Relaxed structures: PtCu

Films of PtCu with (10-10) faces were cut to different thicknesses. Each has the bulk's composition, and bare surfaces. Indices refer to the conventional cell of the ordered crystal (R-3m). On the cubic axes of the simpler crystal in which Cu and Pt aren't told apart, (10-10) is of the type {211}. The in-plane lattice was held at the bulk's, and all atoms relaxed.

The (10-10) surface of PtCu (R-3m), 3.9 Å film, relaxed in PBEsol (GPAW):
10
Lattice="12.8031 0 0 0 2.6991 0 0 0 16.1127" pbc="T T F"
Pt 4.024 1.35 6.882
Cu 1.872 0 7.004
Pt 8.301 0 6.983
Cu 10.469 1.35 7.053
Pt 0 1.35 8.056
Cu 6.402 1.35 8.056
Pt 4.502 0 9.13
Cu 10.931 0 9.109
Cu 2.334 1.35 9.06
Pt 8.779 1.35 9.23

The (10-10) surface of PtCu (R-3m), 4.7 Å film, relaxed in PBEsol (GPAW):
12
Lattice="12.8031 0 0 0 2.6991 0 0 0 16.8908" pbc="T T F"
Pt 4.101 1.35 6.632
Cu 10.582 1.35 6.832
Cu 2.043 0 7.304
Pt 8.493 0 7.294
Cu 6.354 1.35 7.888
Pt 12.783 1.35 7.962
Pt 4.287 0 8.929
Cu 10.717 0 9.003
Cu 2.225 1.35 9.587
Pt 8.578 1.35 9.597
Cu 6.489 0 10.059
Pt 0.167 0 10.258

The (10-10) surface of PtCu (R-3m), 5.4 Å film, relaxed in PBEsol (GPAW):
14
Lattice="12.8031 0 0 0 2.6991 0 0 0 17.669" pbc="T T F"
Pt 4.145 1.35 6.57
Cu 10.601 1.35 6.723
Cu 2.071 0 7.311
Pt 8.517 0 7.357
Pt 0.01 1.35 7.964
Cu 6.391 1.35 7.99
Pt 4.268 0 8.834
Cu 10.669 0 8.834
Cu 2.144 1.35 9.679
Pt 8.525 1.35 9.705
Pt 0.019 0 10.312
Cu 6.464 0 10.358
Cu 10.737 1.35 10.946
Pt 4.39 1.35 11.099

The (10-10) surface of PtCu (R-3m), 6.2 Å film, relaxed in PBEsol (GPAW):
16
Lattice="12.8031 0 0 0 2.6991 0 0 0 18.4472" pbc="T T F"
Pt 4.096 1.35 6.618
Cu 10.615 1.35 6.756
Pt 8.501 0 7.234
Cu 2.037 0 7.327
Cu 6.38 1.35 7.917
Pt 12.772 1.35 8.043
Pt 4.35 0 8.898
Cu 10.648 0 8.89
Pt 8.453 1.35 9.549
Cu 2.155 1.35 9.557
Pt 0.031 0 10.404
Cu 6.423 0 10.53
Cu 10.766 1.35 11.12
Pt 4.302 1.35 11.213
Cu 2.188 0 11.692
Pt 8.707 0 11.83
